Crystal record: AuNiF4 (Cmmm)

The starting structure is that of LiMnF4 (Pmmn), with Mn replaced by Ni, and Li replaced by Au.

VASP relaxed the atoms and the lattice in PBE+U, with PBE PAW potentials (F, Ni_pv, Au), a 520 eV cutoff, Gaussian smearing of 0.05 eV, U = 6.2 eV on Ni d and 3×3×7 k-points along the computed cell's own vectors. r2SCAN was run once at that geometry, with no U, from the same starting spins. The spins are collinear and spin–orbit coupling is left out, so no moment has an orbital part. An atom's moment is the part within a sphere round it, so the atoms' moments needn't add up to the cell's. In a test, such moments on V to Ni lay typically 0.2 to 0.4 μB from measured ordered moments. In a test, a search of spin orders like the one below ended with antiparallel spins for three in four known antiferromagnets, and with parallel ones for seven in eight ferromagnets.

Computing times, on virtual CPUs of a shared Intel Xeon server
Method | k-points | Work | Runs | Total CPU time
PBE+U (VASP) | 3×3×7 | 1 cell of 12 atoms, relaxed | 31 | 19 h
r2SCAN (VASP) | 3×3×7 | 1 cell of 12 atoms, fixed geometry | 1 | 30 min
A total includes any relaxation, mostly from another method's geometry, and further runs for band edges, spin states, other properties or references, whose cells and meshes can differ.

A machine-learned potential finds that the relaxed structure, once disturbed, distorts and gains about 62 meV per atom or more. In a metal, r2SCAN tends to overstate moments. The PBE+U formation energy is against the pure elements, each relaxed by the same method but with no U on Ni. It includes the fitted corrections of Wang et al. (2021) that the Materials Project uses: −0.462 eV for each F and −2.541 eV for each Ni. In a test on known compounds, such values lay typically 0.05 eV per atom from measured enthalpies, and over 0.18 in one case of ten. It doesn't show whether the crystal is stable against other compounds.

The crystal is orthorhombic, Cmmm (No. 65), with a = 6.867 Å, b = 7.360 Å, c = 3.281 Å. These and the sites are of the conventional cell, and the computed one has 12 atoms.

Element | Site | Position | Spin moment in PBE+U (μB) | Spin moment in r2SCAN (μB)
F | 4i | 0, 0.2348, 0 | −0.07 | −0.04
F | 4h | 0.3113, 0, 1/2 | −0.04 | −0.02
Ni | 2b | 0, 1/2, 0 | 1.81 | 1.69
Au | 2d | 0, 0, 1/2 | −0.60 | −0.60

Property | Method and value
Net spin moment of the 12-atom cell | PBE+U gives 2.00 μB, r2SCAN gives 2.01 μB
Formation energy | PBE+U gives −1.620 eV/atom
Volume | PBE+U gives 13.82 Å³ per atom

In PBE+U the state given has antiparallel spins that don't cancel, and no gap or one of under 0.1 eV. Its spins started with sizes of 1 μB on Ni. The crystal was first relaxed from a start with parallel spins, and two other patterns of signs were then tried at that geometry. The first state is the one given. The nearest other had antiparallel spins that cancel, and lay 18 meV per atom of Ni above it. An order that wasn't tried may lie lower. The relaxation kept the symmetry of the atoms and their starting spins. Any distortions of under 0.02 Å were then averaged out. The crystal started in the space group Pmmn and ended in Cmmm.